Crystal record: Fe3Ni2Pt4 (Imm2)

This crystal was derived from Fe5Pt4 (I4/mmm) by replacing 40% of the Fe by Ni in an ordered pattern.

How was it computed?
PBEsol: plane-wave DFT (VASP), gave the structure
PET-OMat-S: machine-learned potential, relaxed for itself

Computing times, on virtual CPUs of a shared Intel Xeon server
Method | k-points | One run
PBEsol (VASP) | 10×10×10 | not given
r2SCAN (VASP) | 10×10×10 | not given
PET-OMat-S | n/a | under 1 s on 1 CPU
PBEsol+DMFT (w2dynamics) | 10×10×10 | 11 min on 16 CPUs
One run is the wall time to compute the 9-atom cell from scratch, at fixed geometry with those k-points, plus any analysis of its bands, orbitals and charges, which differs between methods. DMFT's k-points and times are for primitive cells, which can have fewer atoms, and one run covers its bands and all the iterations of its loop.

Bulk Fe3Ni2Pt4 was computed with parallel spins. At its relaxed geometry under PBEsol, one antiparallel start ends about 60 meV per magnetic atom higher, and no other order was tried.

Where are the atoms?
The crystal is orthorhombic (Imm2). Its primitive cell in JSON:
{"lattice_angstrom": [[-3.9642, 3.9314, 1.8713], [3.9642, -3.9314, 1.8713], [3.9642, 3.9314, -1.8713]], "species": ["Fe", "Fe", "Fe", "Ni", "Ni", "Pt", "Pt", "Pt", "Pt"], "fractional": [[0.0, 0.9908, 0.9908], [0.6653, 0.6667, 0.3319], [0.3347, 0.6667, 0.0014], [0.3377, 0.3382, 0.6759], [0.6623, 0.3382, 0.0005], [0.0, 0.3184, 0.3184], [0.0, 0.6769, 0.6769], [0.3189, 0.0022, 0.321], [0.6811, 0.0022, 0.6833]]}

What does the calculation predict?
Property | PBEsol | PET-OMat-S
Formation energy (eV/atom) | −0.159 | −0.182
Spin moment per atom (μB) | 1.26 | n/a
Volume per atom (Å³) | 12.96 | 13.53
Bulk modulus (GPa) | n/a | 180

It has no band gap in PBEsol, and the states at the Fermi level are mainly Fe d, Pt d and Ni d. Dynamical mean-field theory (PBEsol+DMFT in w2dynamics; U = 6.6 eV and J = 0.82 eV on Fe d; U = 8.5 eV and J = 0.93 eV on Ni d) describes the paramagnet at 600 K. Such results depend on U and J. The paramagnet is a bad metal, in which d electrons of Fe scatter too strongly to form quasiparticles, so it has no mass enhancement. It has unscreened d moments of up to 2.6 μB.

What is known of its stability?
At 0 K, PET-OMat-S finds no imaginary vibration in a supercell of 72 atoms. Its PBEsol energy of mixing from Fe5Pt4 and Ni5Pt4 in the I4/mmm structure is −61 meV/atom.